Relaxed structures: Y3RhAl3Sn2

Films of Y3RhAl3Sn2 with (10-10) faces were cut to different thicknesses. Each has the bulk's composition, and bare surfaces. Indices refer to the conventional cell of the ordered crystal (P-62m). The in-plane lattice was held at the bulk's, and all atoms relaxed.

Y3RhAl3Sn2 (P-62m), relaxed in PBEsol:
{"group": "P-62m", "cell": {"a": 7.162, "c": 4.296}, "sites": [["Al", "3g", 0, 0.2212, 0.5], ["Rh", "1a", 0, 0, 0], ["Sn", "2d", "1/3", "2/3", 0.5], ["Y", "3f", 0, 0.6026, 0]]}

The (10-10) surface of Y3RhAl3Sn2 (P-62m), 6.2 Å film, relaxed in r2SCAN:
9
Lattice="7.2201 0 0 0 4.3411 0 0 0 17.9305" pbc="T T F"
Y 2.227 0 6.56
Sn 0.009 2.171 6.702
Al 4.41 2.171 7.65
Rh 3.555 0 8.965
Y 6.525 0 8.965
Al 1.897 2.171 8.965
Al 4.41 2.171 10.28
Sn 0.009 2.171 11.229
Y 2.227 0 11.371

The (10-10) surface of Y3RhAl3Sn2 (P-62m), 6.2 Å film, relaxed in PBEsol:
9
Lattice="7.1617 0 0 0 4.2962 0 0 0 17.9305" pbc="T T F"
Y 2.217 0 6.575
Sn 0.005 2.148 6.707
Al 4.384 2.148 7.647
Rh 3.521 0 8.965
Y 6.471 0 8.965
Al 1.863 2.148 8.965
Al 4.384 2.148 10.283
Sn 0.005 2.148 11.224
Y 2.217 0 11.355

The (10-10) surface of Y3RhAl3Sn2 (P-62m), 12.4 Å film, relaxed in r2SCAN:
18
Lattice="7.2201 0 0 0 4.3411 0 0 0 24.1335" pbc="T T F"
Y 2.258 0 6.608
Sn 0.05 2.171 6.733
Al 4.411 2.171 7.633
Y 6.504 0 8.835
Al 1.973 2.171 8.926
Rh 3.599 0 9.065
Al 4.374 2.171 10.325
Sn 7.193 2.171 11.014
Y 2.129 0 11.477
Y 5.739 0 12.657
Sn 3.583 2.171 13.119
Al 0.764 2.171 13.809
Rh 7.209 0 15.068
Al 5.583 2.171 15.208
Y 2.894 0 15.299
Al 0.801 2.171 16.5
Sn 3.66 2.171 17.4
Y 5.868 0 17.526

The (10-10) surface of Y3RhAl3Sn2 (P-62m), 12.4 Å film, relaxed in PBEsol:
18
Lattice="7.1617 0 0 0 4.2962 0 0 0 24.1335" pbc="T T F"
Y 2.249 0 6.643
Sn 0.045 2.148 6.76
Al 4.385 2.148 7.652
Y 6.459 0 8.869
Al 1.942 2.148 8.949
Rh 3.563 0 9.083
Al 4.345 2.148 10.351
Sn 7.134 2.148 11.019
Y 2.106 0 11.486
Y 5.687 0 12.648
Sn 3.553 2.148 13.115
Al 0.764 2.148 13.783
Rh 7.144 0 15.05
Al 5.523 2.148 15.184
Y 2.878 0 15.265
Al 0.804 2.148 16.481
Sn 3.626 2.148 17.374
Y 5.83 0 17.49

The (10-10) surface of Y3RhAl3Sn2 (P-62m), 18.6 Å film, relaxed in r2SCAN:
27
Lattice="7.2201 0 0 0 4.3411 0 0 0 30.3364" pbc="T T F"
Y 2.281 0 6.566
Sn 0.072 2.171 6.688
Al 4.429 2.171 7.58
Y 6.515 0 8.805
Al 1.986 2.171 8.89
Rh 3.619 0 9.035
Al 4.396 2.171 10.27
Sn 7.208 2.171 10.993
Y 2.157 0 11.41
Y 5.75 0 12.644
Sn 3.579 2.171 13.099
Al 0.744 2.171 13.788
Y 2.83 0 15.168
Rh 7.172 0 15.168
Al 5.608 2.171 15.168
Al 0.744 2.171 16.548
Sn 3.579 2.171 17.237
Y 5.75 0 17.692
Y 2.157 0 18.926
Sn 7.208 2.171 19.344
Al 4.396 2.171 20.067
Rh 3.619 0 21.302
Al 1.986 2.171 21.446
Y 6.515 0 21.531
Al 4.429 2.171 22.757
Sn 0.072 2.171 23.648
Y 2.281 0 23.771

The (10-10) surface of Y3RhAl3Sn2 (P-62m), 18.6 Å film, relaxed in PBEsol:
27
Lattice="7.1617 0 0 0 4.2962 0 0 0 30.3364" pbc="T T F"
Y 2.274 0 6.628
Sn 0.064 2.148 6.734
Al 4.404 2.148 7.628
Y 6.468 0 8.868
Al 1.953 2.148 8.94
Rh 3.58 0 9.074
Al 4.365 2.148 10.324
Sn 7.146 2.148 11.021
Y 2.132 0 11.45
Y 5.702 0 12.666
Sn 3.552 2.148 13.112
Al 0.748 2.148 13.788
Y 2.817 0 15.168
Rh 7.119 0 15.168
Al 5.55 2.148 15.168
Al 0.748 2.148 16.549
Sn 3.552 2.148 17.225
Y 5.702 0 17.67
Y 2.132 0 18.886
Sn 7.146 2.148 19.315
Al 4.365 2.148 20.012
Rh 3.58 0 21.262
Al 1.953 2.148 21.397
Y 6.468 0 21.469
Al 4.404 2.148 22.708
Sn 0.064 2.148 23.602
Y 2.274 0 23.709
